Trigonal TiNbNi3Al3 from first principles

TiNbNi3Al3 was derived from TiWNi3Al3 (Cm; itself made from NbAl3 by substitution) by replacing W by Nb.

We optimised the atoms and lattice with plane-wave PBEsol in VASP, keeping the symmetry. For comparison we relaxed it with the machine-learned potential PET-OMat-S.

Computing times, on virtual CPUs of a shared server
Method | k-points | One run
PBEsol (VASP) | 10×10×10 | 2.4 min on 6 CPUs
PET-OMat-S | n/a | 1.7 s on 1 CPU
One run is the wall time to compute the 8-atom cell from scratch, at fixed geometry with those k-points, plus any analysis of its bands, orbitals and charges, which differs between methods.

The density of states is a broadened average over interpolated bands, and can be 20% or more from the value at the Fermi level itself. The properties listed below are for a state with no moment on Ni.

{"space_group": "R3m (No. 160, hexagonal axes)", "abc_angstrom": [4.162, 4.162, 21.53], "angles": [90, 90, 120], "sites": [["Al", "3a", 0, 0, 0.1154], ["Al", "3a", 0, 0, 0.3806], ["Al", "3a", 0, 0, 0.2499], ["Ti", "3a", 0, 0, 0.9793], ["Ni", "3a", 0, 0, 0.7528], ["Ni", "3a", 0, 0, 0.6407], ["Ni", "3a", 0, 0, 0.8678], ["Nb", "3a", 0, 0, 0.5136]]}

Property | Method and value
Formation energy (eV/atom) | PBEsol gives −0.451, PET-OMat-S gives −0.429
Volume per atom (Å³) | PBEsol gives 13.46, PET-OMat-S gives 13.80
Bulk modulus (GPa) | PET-OMat-S gives 139
Density of states at E_F (states/eV per atom) | PBEsol gives 0.35

It has no band gap in PBEsol, and the states at the Fermi level are mainly Ni d and Nb d.

At 0 K, PET-OMat-S finds a vibration that is very soft or unstable.